Computed properties of Pd3PtTe6 (R3m)

This crystal was derived from Pt2Te3 (R-3m) by replacing 75% of the Pt by Pd in an ordered pattern.

Method
We optimised the atoms and lattice with plane-wave PBEsol in VASP, keeping the symmetry. We then ran the hybrid HSE06 (VASP) on the result. For comparison we relaxed it with the machine-learned potential MACE-MPA-0.

Computing times, on virtual CPUs of a shared Intel Xeon server
Method | k-points | One run
PBEsol (VASP) | 9×9×2 | 3.6 min on 2 CPUs
r2SCAN (VASP) | 9×9×2 | 9.8 min on 2 CPUs
MS-PBEl (VASP) | 9×9×2 | 5.7 min on 2 CPUs
HSE06 (VASP) | 8×8×2 | 21 min on 16 CPUs
MACE-MPA-0 | n/a | under 1 s on 1 CPU
One run is the wall time to compute the 10-atom cell from scratch, at fixed geometry with those k-points, plus any analysis of its bands, orbitals and charges, which differs between methods. HSE06 (VASP) takes its exact exchange from every second k-point along each axis.

HSE06 tends to make a metal's bands too wide and its moments too large, so a GGA is often nearer to measurement. The density of states is a broadened average over interpolated bands, and can be 20% or more from the value at the Fermi level itself.

Structure
data_Pd3PtTe6
_symmetry_space_group_name_H-M 'R3m'
_symmetry_Int_Tables_number 160
_cell_length_a 4.021
_cell_length_b 4.021
_cell_length_c 49.56
_cell_angle_alpha 90
_cell_angle_beta 90
_cell_angle_gamma 120
loop_
_atom_site_label
_atom_site_fract_x
_atom_site_fract_y
_atom_site_fract_z
Te1 0 0 0.2549
Te2 0 0 0.7458
Te3 0 0 0.3578
Te4 0 0 0.6427
Te5 0 0 0.4613
Te6 0 0 0.5376
Pd1 0 0 0.0515
Pd2 0 0 0.9489
Pd3 0 0 0.1525
Pt1 0 0 0.8469

Properties
Formation energy (eV/atom): PBEsol gives −0.352, MACE-MPA-0 gives −0.355
Volume per atom (Å³): PBEsol gives 23.13, MACE-MPA-0 gives 24.79
Bulk modulus (GPa): MACE-MPA-0 gives 41
Density of states at E_F (states/eV per atom): PBEsol gives 0.39, HSE06 gives 0.26

It has no band gap in PBEsol. It has none in HSE06 either. In Quantum ESPRESSO, PBEsol gives a formation energy of −0.304 eV/atom.

Stability
At 0 K, MACE-MPA-0 finds no imaginary vibration in a supercell of 40 atoms.